Relaxed structures: KCaBr3

Films of KCaBr3 were cut with (0001), (11-20) or (10-11) faces. Each has the bulk's composition, and bare surfaces. Indices refer to the conventional cell of the ordered crystal (R-3). The in-plane lattice was held at the bulk's, and all atoms relaxed.

KCaBr3 (R-3), relaxed in HSE06 (VASP):
{"group": "R-3", "cell": {"a": 7.662, "c": 21.875}, "sites": [["Br", "18f", 0.0131, 0.6261, 0.9237], ["Ca", "6c", 0, 0, 0.3397], ["K", "6c", 0, 0, 0.1427]]}

KCaBr3 (R-3), relaxed in PBEsol (VASP):
{"group": "R-3", "cell": {"a": 7.56, "c": 21.393}, "sites": [["Br", "18f", 0.0127, 0.6225, 0.9222], ["Ca", "6c", 0, 0, 0.3395], ["K", "6c", 0, 0, 0.1414]]}

The (0001) surface of KCaBr3 (R-3), 14.3 Å film, relaxed in HSE06 (VASP):
20
Lattice="7.6633 0 0 -3.8317 6.6366 0 0 0 26.18" pbc="T T F"
Br -0.779 2.158 7.663
Br 2.353 4.883 7.663
Br -1.574 6.233 7.663
K 3.832 2.212 8.386
Ca 0 4.424 9.159
Ca 0 0 9.363
Br 1.17 2.293 10.938
Br -2.431 4.477 10.938
Br 1.261 6.503 10.938
K 3.832 2.212 12.883
K 0 4.424 13.297
Br 2.571 0.133 15.241
Br 6.263 2.159 15.241
Br 2.662 4.344 15.241
Ca 0 0 16.817
Ca 3.832 2.212 17.021
K 0 4.424 17.794
Br 5.405 0.404 18.517
Br 1.479 1.754 18.517
Br 4.611 4.479 18.517

The (0001) surface of KCaBr3 (R-3), 14.3 Å film, relaxed in PBEsol (VASP):
20
Lattice="7.5596 0 0 -3.7798 6.5468 0 0 0 26.18" pbc="T T F"
Br -0.776 2.122 7.734
Br 2.33 4.813 7.734
Br -1.554 6.158 7.734
K 3.78 2.182 8.566
Ca 0 4.365 9.212
Ca 0 0 9.425
Br 1.169 2.266 10.975
Br -2.402 4.402 10.975
Br 1.233 6.426 10.975
K 3.78 2.182 12.909
K 0 4.365 13.271
Br 2.547 0.121 15.205
Br 6.181 2.145 15.205
Br 2.611 4.281 15.205
Ca 0 0 16.755
Ca 3.78 2.182 16.967
K 0 4.365 17.614
Br 5.333 0.389 18.446
Br 1.45 1.733 18.446
Br 4.556 4.424 18.446

The (0001) surface of KCaBr3 (R-3), 14.3 Å film, relaxed in r2SCAN (VASP):
20
Lattice="7.6254 0 0 -3.8127 6.6038 0 0 0 26.18" pbc="T T F"
Br -0.806 2.147 7.698
Br 2.357 4.832 7.698
Br -1.55 6.229 7.698
K 3.813 2.201 8.586
Ca 0 4.403 9.18
Ca 0 0 9.385
Br 1.178 2.279 10.969
Br -2.429 4.444 10.969
Br 1.25 6.485 10.969
K 3.813 2.201 12.914
K 0 4.403 13.266
Br 2.562 0.119 15.211
Br 6.241 2.16 15.211
Br 2.634 4.325 15.211
Ca 0 0 16.795
Ca 3.813 2.201 17
K 0 4.403 17.594
Br 5.363 0.375 18.482
Br 1.456 1.772 18.482
Br 4.619 4.457 18.482

The (11-20) surface of KCaBr3 (R-3), 7.6 Å film, relaxed in HSE06 (VASP):
20
Lattice="11.4656 -0.0483 0 -1.1862 8.4456 0 0 0 19.8266" pbc="T T F"
Br 6.988 5.371 6.572
Br 4.42 0.962 6.887
Br 0.03 6.87 7.371
K 3.958 6.368 7.533
Ca 8.749 6.87 8.128
Ca 1.942 1.063 8.205
K 7.021 2.495 8.164
Br 10.484 1.281 8.376
Br 2.479 3.812 8.963
Br 6.364 7.719 9.66
Br 9.055 4.877 10.167
Br 2.66 0.387 10.863
Br 6.121 2.869 11.45
Ca 3.198 3.136 11.621
K 9.584 1.656 11.662
Ca 6.67 5.725 11.698
K -0.005 6.276 12.294
Br 3.923 5.774 12.455
Br 0.72 3.236 12.939
Br 8.431 7.224 13.255

The (11-20) surface of KCaBr3 (R-3), 7.6 Å film, relaxed in PBEsol (VASP):
20
Lattice="11.2715 -0.0001 0 -1.1312 8.2837 0 0 0 19.8266" pbc="T T F"
Br 6.795 5.358 6.667
Br 4.345 1.045 6.924
Br 0.098 6.709 7.547
K 3.846 6.362 7.813
Ca 1.894 1.093 8.221
K 6.944 2.502 8.192
Ca 8.609 6.798 8.159
Br 10.275 1.345 8.352
Br 2.307 3.798 9.048
Br 6.308 7.68 9.726
Br 8.902 4.746 10.1
Br 2.763 0.344 10.778
Br 6.067 2.797 11.475
K 9.398 1.639 11.634
Ca 3.176 3.048 11.605
Ca 6.601 5.627 11.668
K 0.093 6.064 12.013
Br 3.841 5.717 12.279
Br 0.725 3.096 12.903
Br 8.415 7.067 13.16

The (11-20) surface of KCaBr3 (R-3), 7.6 Å film, relaxed in r2SCAN (VASP):
20
Lattice="11.3746 -0.0062 0 -1.1461 8.3619 0 0 0 19.8266" pbc="T T F"
Br 6.863 5.396 6.625
Br 4.388 1.097 6.893
Br 0.073 6.828 7.395
K 3.837 6.421 7.713
Ca 8.683 6.858 8.135
Ca 1.906 1.132 8.187
K 7.05 2.507 8.158
Br 10.363 1.354 8.381
Br 2.324 3.855 9.075
Br 6.323 7.712 9.709
Br 9.02 4.821 10.117
Br 2.79 0.322 10.751
Br 6.126 2.817 11.446
Ca 3.208 3.046 11.639
K 9.439 1.664 11.669
Ca 6.66 5.675 11.691
K 0.131 6.119 12.114
Br 3.895 5.712 12.432
Br 0.727 3.081 12.933
Br 8.48 7.138 13.201

The (10-11) surface of KCaBr3 (R-3), 12.5 Å film, relaxed in HSE06 (VASP):
20
Lattice="8.5284 0.027 0 -3.4646 6.8354 0 0 0 24.7055" pbc="T T F"
Br -0.585 3.289 6.265
K 2.085 1.672 6.847
Br 5.313 0.572 8.096
Ca 6.232 3.275 8.412
Br -2.38 6.139 8.778
Br 3.401 3.63 9.174
Ca 3.557 6.349 10.165
Br -0.795 2.31 10.642
K 2.412 1.184 11.196
Br 1.434 6.143 12.134
Br 5.201 5.812 12.571
K -0.84 3.908 13.51
Br 2.366 2.782 14.064
Ca 3.079 5.606 14.54
Br 6.699 1.49 15.531
Br 0.487 5.789 15.927
Ca 3.869 1.844 16.294
Br 4.787 4.547 16.609
K -0.514 3.421 17.858
Br 2.157 1.803 18.441

The (10-11) surface of KCaBr3 (R-3), 12.5 Å film, relaxed in PBEsol (VASP):
20
Lattice="8.3606 0 0 -3.4177 6.7429 0 0 0 24.7055" pbc="T T F"
Br -0.562 3.228 6.34
K 2.075 1.62 6.91
Br 5.168 0.537 8.173
Ca 6.113 3.203 8.473
Br -2.32 6.056 8.84
Br 3.308 3.57 9.201
Ca 3.475 6.245 10.198
Br -0.745 2.284 10.666
K 2.391 1.17 11.205
Br 1.371 6.012 12.135
Br 5.097 5.741 12.57
K -0.866 3.841 13.5
Br 2.27 2.727 14.04
Ca 2.993 5.508 14.507
Br 6.578 1.44 15.505
Br 0.427 5.697 15.866
Ca 3.773 1.807 16.233
Br 4.717 4.474 16.532
K -0.55 3.39 17.795
Br 2.087 1.783 18.366

The (10-11) surface of KCaBr3 (R-3), 12.5 Å film, relaxed in r2SCAN (VASP):
20
Lattice="8.4401 0.0035 0 -3.4475 6.8016 0 0 0 24.7055" pbc="T T F"
Br -0.563 3.268 6.321
K 2.124 1.645 6.822
Br 5.201 0.554 8.127
Ca 6.142 3.255 8.448
Br -2.393 6.14 8.755
Br 3.303 3.613 9.186
Ca 3.486 6.316 10.183
Br -0.81 2.326 10.686
K 2.373 1.166 11.159
Br 1.375 6.106 12.158
Br 5.16 5.755 12.548
K -0.831 3.89 13.546
Br 2.352 2.73 14.019
Ca 3.048 5.545 14.522
Br 6.678 1.446 15.52
Br 0.487 5.718 15.951
Ca 3.839 1.804 16.257
Br 4.781 4.505 16.579
K -0.583 3.41 17.884
Br 2.105 1.788 18.385
